Relaxed structures: Cr8Rh

Films of Cr8Rh with (101) faces were cut to different thicknesses. Each has the bulk's composition, and bare surfaces. Indices refer to the conventional cell of the ordered crystal (I4/mmm). On the cubic axes of the simpler crystal in which Cr and Rh aren't told apart, (101) is of the type {310}. The in-plane lattice was held at the bulk's, and all atoms relaxed.

Cr8Rh (I4/mmm), relaxed in r2SCAN+rVV10:
{"group": "I4/mmm", "cell": {"a": 8.573, "c": 2.842}, "sites": [["Cr", "8h", 0.1756, 0.1756, 0.5], ["Cr", "8i", 0, 0.3354, 0], ["Rh", "2a", 0, 0, 0]]}

The (101) surface of Cr8Rh (I4/mmm), 5.4 Å film, relaxed in r2SCAN:
18
Lattice="6.2416 0.0002 0 -0.3253 6.2331 0 0 0 17.4962" pbc="T T F"
Cr 0.215 1.988 6.713
Cr 3.942 5.915 6.713
Cr 2.278 3.762 6.759
Rh 0.267 5.671 7.177
Cr 2.615 1.511 7.431
Cr 4.544 3.543 7.431
Cr 4.876 1.297 8.236
Cr 0.654 3.345 8.26
Cr 2.61 5.406 8.26
Cr 0.973 1.034 9.236
Cr 4.934 5.207 9.236
Cr 2.993 3.083 9.261
Cr 3.325 0.837 10.065
Cr 5.254 2.869 10.065
Rh 1.035 4.942 10.319
Cr 5.591 0.618 10.737
Cr 1.413 2.391 10.784
Cr 3.602 4.698 10.784

The (101) surface of Cr8Rh (I4/mmm), 5.4 Å film, relaxed in PBEsol:
18
Lattice="6.2087 0 0 -0.3238 6.2002 0 0 0 17.4962" pbc="T T F"
Cr 0.21 1.98 6.736
Cr 3.919 5.888 6.736
Cr 2.258 3.749 6.77
Rh 0.274 5.633 7.15
Cr 2.582 1.511 7.43
Cr 4.511 3.543 7.43
Cr 4.853 1.286 8.242
Cr 0.639 3.342 8.284
Cr 2.581 5.388 8.284
Cr 0.979 1.014 9.212
Cr 4.923 5.169 9.212
Cr 2.974 3.07 9.255
Cr 3.317 0.813 10.066
Cr 5.246 2.846 10.066
Rh 1.021 4.924 10.346
Cr 5.569 0.607 10.726
Cr 1.409 2.377 10.76
Cr 3.585 4.669 10.76

The (101) surface of Cr8Rh (I4/mmm), 5.4 Å film, relaxed in r2SCAN+rVV10:
18
Lattice="6.2266 0.0002 0 -0.3245 6.2181 0 0 0 17.4962" pbc="T T F"
Cr 0.212 1.986 6.71
Cr 3.929 5.903 6.71
Cr 2.268 3.758 6.759
Rh 0.269 5.655 7.177
Cr 2.607 1.506 7.431
Cr 4.534 3.536 7.431
Cr 4.865 1.292 8.236
Cr 0.651 3.338 8.267
Cr 2.603 5.394 8.267
Cr 0.973 1.031 9.229
Cr 4.923 5.193 9.229
Cr 2.985 3.077 9.26
Cr 3.317 0.833 10.065
Cr 5.243 2.863 10.065
Rh 1.03 4.932 10.319
Cr 5.582 0.612 10.737
Cr 1.412 2.383 10.786
Cr 3.596 4.684 10.786

The (101) surface of Cr8Rh (I4/mmm), 8.1 Å film, relaxed in r2SCAN:
27
Lattice="6.2416 0.0002 0 -0.3253 6.2331 0 0 0 20.1876" pbc="T T F"
Cr 0.18 1.994 6.667
Cr 2.191 3.844 6.712
Cr 3.934 5.95 6.667
Rh 0.247 5.69 7.291
Cr 2.605 1.555 7.465
Cr 4.499 3.551 7.465
Cr 0.633 3.3 8.2
Cr 2.653 5.429 8.2
Cr 4.882 1.29 8.283
Cr 0.985 1.105 9.198
Cr 2.964 3.111 9.241
Cr 4.864 5.191 9.198
Cr 3.284 0.852 10.094
Cr 5.236 2.909 10.094
Rh 0.977 4.997 10.094
Cr 5.556 0.651 10.947
Cr 1.293 2.657 10.99
Cr 3.331 4.804 10.99
Cr 3.638 2.472 11.905
Cr 1.645 0.461 11.988
Cr 5.541 4.566 11.988
Cr 4.021 0.211 12.723
Cr 5.915 2.207 12.723
Rh 1.707 4.305 12.896
Cr 2.099 1.768 13.521
Cr 4.26 4.045 13.521
Cr -0.238 6.151 13.475

The (101) surface of Cr8Rh (I4/mmm), 8.1 Å film, relaxed in PBEsol:
27
Lattice="6.2087 0 0 -0.3238 6.2002 0 0 0 20.1876" pbc="T T F"
Cr 0.16 1.954 6.7
Cr 2.219 3.787 6.734
Cr 3.942 5.938 6.7
Rh 0.262 5.644 7.298
Cr 2.565 1.549 7.465
Cr 4.472 3.558 7.465
Cr 0.617 3.287 8.214
Cr 2.635 5.413 8.214
Cr 4.856 1.284 8.285
Cr 0.967 1.107 9.2
Cr 4.83 5.177 9.2
Cr 2.941 3.101 9.251
Cr 3.264 0.845 10.094
Cr 5.211 2.897 10.094
Rh 0.971 4.971 10.094
Cr 5.534 0.641 10.936
Cr 1.299 2.635 10.988
Cr 3.321 4.765 10.988
Cr 3.619 2.458 11.902
Cr 1.65 0.455 11.973
Cr 5.516 4.529 11.973
Cr 4.003 0.184 12.723
Cr 5.91 2.193 12.723
Rh 1.681 4.298 12.89
Cr 2.106 1.788 13.487
Cr 4.209 4.004 13.487
Cr -0.277 6.156 13.454

The (101) surface of Cr8Rh (I4/mmm), 8.1 Å film, relaxed in r2SCAN+rVV10:
27
Lattice="6.2266 0.0002 0 -0.3245 6.2181 0 0 0 20.1876" pbc="T T F"
Cr 0.175 1.986 6.669
Cr 2.199 3.823 6.714
Cr 3.928 5.94 6.669
Rh 0.252 5.671 7.297
Cr 2.597 1.549 7.463
Cr 4.491 3.544 7.463
Cr 0.631 3.29 8.207
Cr 2.649 5.417 8.207
Cr 4.872 1.286 8.287
Cr 0.981 1.103 9.197
Cr 2.956 3.104 9.243
Cr 4.852 5.181 9.197
Cr 3.275 0.85 10.094
Cr 5.224 2.903 10.094
Rh 0.974 4.985 10.094
Cr 5.543 0.649 10.944
Cr 1.292 2.65 10.991
Cr 3.323 4.79 10.991
Cr 3.627 2.467 11.9
Cr 1.642 0.462 11.981
Cr 5.526 4.554 11.981
Cr 4.008 0.209 12.724
Cr 5.903 2.204 12.724
Rh 1.697 4.3 12.891
Cr 2.098 1.767 13.519
Cr 4.247 4.031 13.519
Cr -0.251 6.148 13.473

The (101) surface of Cr8Rh (I4/mmm), 10.8 Å film, relaxed in r2SCAN:
36
Lattice="6.2416 0.0002 0 -0.3253 6.2331 0 0 0 22.8791" pbc="T T F"
Cr 0.166 1.996 6.662
Cr 2.181 3.854 6.706
Cr 3.932 5.963 6.662
Rh 0.248 5.689 7.298
Cr 2.602 1.555 7.462
Cr 4.499 3.554 7.462
Cr 0.627 3.298 8.197
Cr 2.656 5.435 8.197
Cr 4.897 1.276 8.284
Cr 0.989 1.103 9.179
Cr 2.965 3.11 9.211
Cr 4.866 5.188 9.179
Cr 3.28 0.859 10.113
Cr 5.229 2.913 10.113
Rh 0.968 5.006 10.107
Cr 5.551 0.655 10.982
Cr 1.296 2.606 10.955
Cr 3.381 4.803 10.955
Cr 1.633 0.538 11.924
Cr 3.619 2.489 11.897
Cr 5.464 4.574 11.924
Cr 3.942 0.231 12.766
Cr 5.891 2.285 12.766
Rh 1.636 4.371 12.772
Cr 6.206 0.034 13.668
Cr 1.941 2.041 13.7
Cr 3.979 4.189 13.7
Cr 4.274 1.868 14.595
Cr -0.052 3.942 14.682
Cr 1.977 6.079 14.682
Cr 0.328 1.589 15.417
Cr 4.346 5.823 15.417
Rh 2.356 3.688 15.581
Cr 2.763 1.148 16.217
Cr 4.914 3.414 16.217
Cr 0.423 5.523 16.173

The (101) surface of Cr8Rh (I4/mmm), 10.8 Å film, relaxed in PBEsol:
36
Lattice="6.2087 0 0 -0.3238 6.2002 0 0 0 22.8791" pbc="T T F"
Cr 0.173 1.977 6.69
Cr 2.164 3.839 6.733
Cr 3.92 5.925 6.69
Rh 0.247 5.659 7.302
Cr 2.57 1.544 7.478
Cr 4.477 3.553 7.478
Cr 0.614 3.289 8.215
Cr 2.633 5.416 8.215
Cr 4.869 1.271 8.296
Cr 0.98 1.096 9.186
Cr 2.942 3.101 9.221
Cr 4.841 5.165 9.186
Cr 3.265 0.85 10.117
Cr 5.206 2.895 10.117
Rh 0.967 4.975 10.12
Cr 5.526 0.648 10.981
Cr 1.294 2.59 10.959
Cr 3.366 4.773 10.959
Cr 1.62 0.537 11.92
Cr 3.597 2.479 11.898
Cr 5.433 4.555 11.92
Cr 3.916 0.232 12.762
Cr 5.857 2.277 12.762
Rh 1.623 4.353 12.759
Cr 6.181 0.027 13.658
Cr 1.934 2.031 13.693
Cr 3.957 4.163 13.693
Cr 4.253 1.856 14.583
Cr -0.043 3.912 14.664
Cr 1.976 6.039 14.664
Cr 0.344 1.583 15.401
Cr 4.322 5.774 15.401
Rh 2.343 3.669 15.577
Cr 0.426 5.489 16.146
Cr 2.741 1.151 16.189
Cr 4.879 3.403 16.189

The (101) surface of Cr8Rh (I4/mmm), 10.8 Å film, relaxed in r2SCAN+rVV10:
36
Lattice="6.2266 0.0002 0 -0.3245 6.2181 0 0 0 22.8791" pbc="T T F"
Cr 0.169 1.988 6.664
Cr 2.182 3.839 6.712
Cr 3.926 5.946 6.664
Rh 0.251 5.672 7.303
Cr 2.595 1.547 7.464
Cr 4.493 3.546 7.464
Cr 0.626 3.289 8.205
Cr 2.65 5.422 8.205
Cr 4.885 1.274 8.292
Cr 0.985 1.1 9.181
Cr 2.956 3.104 9.216
Cr 4.855 5.177 9.181
Cr 3.272 0.856 10.114
Cr 5.218 2.906 10.114
Rh 0.966 4.993 10.11
Cr 5.539 0.652 10.982
Cr 1.294 2.601 10.956
Cr 3.372 4.791 10.956
Cr 1.629 0.535 11.923
Cr 3.61 2.484 11.897
Cr 5.453 4.564 11.923
Cr 3.931 0.23 12.765
Cr 5.877 2.281 12.765
Rh 1.632 4.361 12.769
Cr 6.193 0.032 13.663
Cr 1.937 2.036 13.698
Cr 3.97 4.177 13.698
Cr 4.264 1.863 14.587
Cr -0.052 3.933 14.674
Cr 1.972 6.065 14.674
Cr 0.327 1.589 15.415
Cr 4.332 5.809 15.415
Rh 2.347 3.682 15.576
Cr 2.754 1.149 16.215
Cr 4.898 3.408 16.215
Cr 0.416 5.515 16.167
